SbVF8 (C2/m)

This crystal was built from SbTaF8 (C2/m; itself made from PbF4 by substitution) by replacing Ta by V.

PBE+D3(BJ): plane-wave DFT (VASP), gave the structure

Computing times, on virtual CPUs of a shared server
Method | k-points | One run
PBE+D3(BJ) (VASP) | 8×8×4 | 4.5 min on 16 CPUs
One run is the wall time to compute the 10-atom cell from scratch, at fixed geometry with those k-points, plus any analysis of its bands, orbitals and charges, which differs between methods.

A machine-learned potential finds that this structure, once disturbed, distorts and gains at least 56 meV per atom. The density of states is a broadened average over interpolated bands, and can be 20% or more from the value at the Fermi level itself. The orbitals' densities at the program's own Fermi level add up to more than the PBE+D3(BJ) density of states. Two such values in three are over 10% too low, and some by half. PBE+D3(BJ) often misses the gap of magnetic compounds like this one. The spins were started parallel, and another order may lie lower.

Formation energy (eV/atom): PBE+D3(BJ) gives −2.410
Spin moment per atom (μB): PBE+D3(BJ) gives 0.10
Volume per atom (Å³): PBE+D3(BJ) gives 13.64
Density of states at E_F (states/eV per atom): PBE+D3(BJ) gives 0.13

It has no band gap in PBE+D3(BJ), and the states at the Fermi level are mainly F p, V d and Sb s.

Monoclinic, C2/m (No. 12), with a = 9.144 Å, b = 4.074 Å, c = 8.114 Å, β = 115.5°
F 4i (0.212, 0, 0.605), 4i (0.004, 0, 0.261), 2b (0, 1/2, 0), 4i (0.237, 0, 0.119), 2d (0, 1/2, 1/2)
Sb 2a (0, 0, 0)
V 2c (0, 0, 1/2)